Relaxed structures: AlN

Films of AlN with (11-20) faces were cut to different thicknesses. Each has the bulk's composition, and bare surfaces. The in-plane lattice was held at the bulk's, and all atoms relaxed.

The (11-20) surface of AlN (P63mc), 4.7 Å film, relaxed in PBEsol (VASP):
12
Lattice="4.9836 0 0 0 5.393 0 0 0 16.1209" pbc="T T F"
N 3.128 0.919 6.502
N 0.637 4.474 6.502
Al 4.91 0.736 6.662
Al 2.418 4.657 6.662
N 0.625 1.792 8.06
Al 2.535 1.81 8.06
Al 0.043 3.583 8.06
N 3.117 3.601 8.06
Al 4.91 0.736 9.459
Al 2.418 4.657 9.459
N 3.128 0.919 9.619
N 0.637 4.474 9.619

The (11-20) surface of AlN (P63mc), 6.2 Å film, relaxed in PBEsol (VASP):
16
Lattice="4.9836 0 0 0 5.393 0 0 0 17.6813" pbc="T T F"
N 3.13 0.907 6.51
N 0.638 4.486 6.51
Al 4.902 0.732 6.707
Al 2.41 4.661 6.707
Al 2.517 1.817 8.001
Al 0.025 3.576 8.001
N 0.615 1.79 8.064
N 3.107 3.603 8.064
N 3.107 0.907 9.618
N 0.615 4.486 9.618
Al 0.025 0.88 9.681
Al 2.517 4.513 9.681
Al 2.41 1.965 10.974
Al 4.902 3.428 10.974
N 0.638 1.789 11.172
N 3.13 3.604 11.172

The (11-20) surface of AlN (P63mc), 7.8 Å film, relaxed in PBEsol (VASP):
20
Lattice="4.9836 0 0 0 5.393 0 0 0 19.2417" pbc="T T F"
N 3.127 0.907 6.512
N 0.635 4.486 6.512
Al 4.9 0.735 6.696
Al 2.408 4.658 6.696
Al 2.516 1.808 8.019
Al 0.024 3.585 8.019
N 0.614 1.797 8.055
N 3.106 3.596 8.055
Al 0.015 0.89 9.621
N 3.088 0.918 9.621
N 0.596 4.475 9.621
Al 2.507 4.503 9.621
N 0.614 1.797 11.186
Al 2.516 1.808 11.222
Al 0.024 3.585 11.222
N 3.106 3.596 11.186
Al 4.9 0.735 12.546
Al 2.408 4.658 12.546
N 3.127 0.907 12.73
N 0.635 4.486 12.73

The (11-20) surface of AlN (P63mc), 9.4 Å film, relaxed in PBEsol (VASP):
24
Lattice="4.9836 0 0 0 5.393 0 0 0 20.8021" pbc="T T F"
N 3.126 0.906 6.513
N 0.634 4.487 6.513
Al 4.899 0.735 6.7
Al 2.407 4.658 6.7
Al 2.513 1.809 8.016
Al 0.021 3.584 8.016
N 0.612 1.797 8.06
N 3.104 3.596 8.06
Al 0.013 0.893 9.637
N 3.09 0.909 9.615
N 0.598 4.484 9.615
Al 2.505 4.5 9.637
N 0.598 1.788 11.187
Al 2.505 1.803 11.165
Al 0.013 3.59 11.165
N 3.09 3.605 11.187
N 3.104 0.899 12.742
N 0.612 4.494 12.742
Al 0.021 0.887 12.786
Al 2.513 4.506 12.786
Al 2.407 1.961 14.102
Al 4.899 3.432 14.102
N 0.634 1.79 14.289
N 3.126 3.603 14.289
